Relaxed structures: InGaPSb

Biaxial strain was applied to InGaPSb in the (0001) plane. Positive strain is tensile. Indices refer to the conventional cell of the ordered crystal (P3m1). The atoms and the rest of the lattice relaxed, so that the only stress is the imposed one.

InGaPSb (P3m1), -2.4% biaxial strain in the (0001) plane, relaxed in PBE (VASP):
{"group": "P3m1", "cell": {"a": 4.187, "c": 7.139}, "sites": [["Ga", "1a", 0, 0, 0.512], ["In", "1b", "1/3", "2/3", 0.9704], ["P", "1a", 0, 0, 0.8468], ["Sb", "1b", "1/3", "2/3", 0.3708]]}

InGaPSb (P3m1), -1.2% biaxial strain in the (0001) plane, relaxed in PBE (VASP):
{"group": "P3m1", "cell": {"a": 4.238, "c": 7.101}, "sites": [["Ga", "1b", "1/3", "2/3", 0.5108], ["In", "1c", "2/3", "1/3", 0.9689], ["P", "1b", "1/3", "2/3", 0.8481], ["Sb", "1c", "2/3", "1/3", 0.3722]]}

InGaPSb (P3m1), +1.2% biaxial strain in the (0001) plane, relaxed in PBE (VASP):
{"group": "P3m1", "cell": {"a": 4.341, "c": 7.031}, "sites": [["Ga", "1b", "1/3", "2/3", 0.4915], ["In", "1c", "2/3", "1/3", 0.0337], ["P", "1b", "1/3", "2/3", 0.1495], ["Sb", "1c", "2/3", "1/3", 0.6253]]}

InGaPSb (P3m1), +2.4% biaxial strain in the (0001) plane, relaxed in PBE (VASP):
{"group": "P3m1", "cell": {"a": 4.393, "c": 7.0}, "sites": [["Ga", "1b", "1/3", "2/3", 0.4925], ["In", "1c", "2/3", "1/3", 0.0348], ["P", "1b", "1/3", "2/3", 0.1485], ["Sb", "1c", "2/3", "1/3", 0.6242]]}

InGaPSb (P3m1), +2.4% biaxial strain in the (0001) plane, other dimensions held, relaxed in PBE (VASP):
{"group": "P3m1", "cell": {"a": 4.393, "c": 7.065}, "sites": [["Ga", "1b", "1/3", "2/3", 0.4918], ["In", "1c", "2/3", "1/3", 0.0342], ["P", "1b", "1/3", "2/3", 0.1494], ["Sb", "1c", "2/3", "1/3", 0.6246]]}
